Relaxed structures: Sn3GeO8

One point defect at a time was put into Sn3GeO8: O vacancy (site 2 of 3); O vacancy (site 3 of 3); H interstitial. The perfect cell has 24 atoms. Its lattice was held, and the atoms relaxed.

A neutral O vacancy (site 2 of 3) in Sn3GeO8 (Immm), 24-atom cell, relaxed in PBE (VASP):
23
Lattice="-4.357 0 4.5785 4.864 0 4.6288 0 6.732 0" pbc="T T T"
O 0.967 6.692 0.927
O -0.989 2.078 1.039
O -0.998 4.592 1.049
Sn -1.075 6.694 1.13
Sn -2.149 3.322 2.258
Sn 2.237 0.501 2.519
O -1.19 0.006 3.234
Sn 1.404 3.518 3.395
Sn -3.282 6.709 3.448
O -3.321 2.09 3.489
O -3.303 4.6 3.47
O -0.631 3.308 3.637
O 1.216 5.594 3.593
O 3.89 6.692 3.708
Ge -4.328 3.353 4.548
Ge 0.089 6.516 4.776
O 1.262 3.308 5.44
O -0.722 1.241 5.628
Sn -0.786 3.353 5.696
O -0.861 5.404 5.775
O -2.877 3.339 5.903
O 1.693 0.006 5.977
O -0.889 3.339 7.795

A neutral O vacancy (site 3 of 3) in Sn3GeO8 (Immm), 24-atom cell, relaxed in PBE (VASP):
23
Lattice="-4.357 0 4.5785 4.864 0 4.6288 0 6.732 0" pbc="T T T"
Ge 0.012 3.366 0.011
O -0.973 2.111 1.083
O -0.973 4.621 1.083
O 1.47 3.366 1.399
Sn 2.31 0 2.198
Sn -2.153 3.366 2.314
O -1.201 0 3.22
O 3.431 3.366 3.265
O 1.242 1.264 3.521
Sn 1.357 3.366 3.478
O 1.242 5.468 3.521
O -3.324 2.111 3.553
O -3.324 4.621 3.553
O 3.844 0 3.658
O -0.686 3.366 3.71
Ge 0.253 0 4.603
O 1.235 3.366 5.538
O -0.778 1.264 5.644
O -0.778 5.468 5.644
Sn 3.8 0 5.739
Sn -0.816 3.366 5.762
O 1.715 0 5.995
Sn 1.564 0 8.09

A neutral H interstitial in Sn3GeO8 (Immm), 24-atom cell, relaxed in PBE (VASP):
25
Lattice="-4.357 0 4.5785 4.864 0 4.6288 0 6.732 0" pbc="T T T"
Ge -0.045 3.432 0.111
O 0.93 6.646 0.89
O -0.963 2.122 1.161
O 1.448 3.421 1.414
Sn 2.387 0.003 2.322
Sn -2.127 3.395 2.314
O -1.228 6.631 3.232
O 3.457 3.269 3.33
O 1.197 1.26 3.505
Sn 1.349 3.356 3.514
O 1.303 5.457 3.592
O 3.891 0.091 3.713
O -3.098 1.99 3.706
O -0.702 3.434 3.758
H -2.394 1.86 4.408
Ge 0.218 6.729 4.595
O -0.93 1.3 5.58
O 1.231 3.261 5.591
O 3.787 4.676 5.699
Sn 3.754 0.045 5.779
Sn -0.801 3.412 5.832
O -0.726 5.491 5.754
O 1.661 0.076 5.98
Sn 1.544 6.568 8.027
O 1.464 4.528 8.125
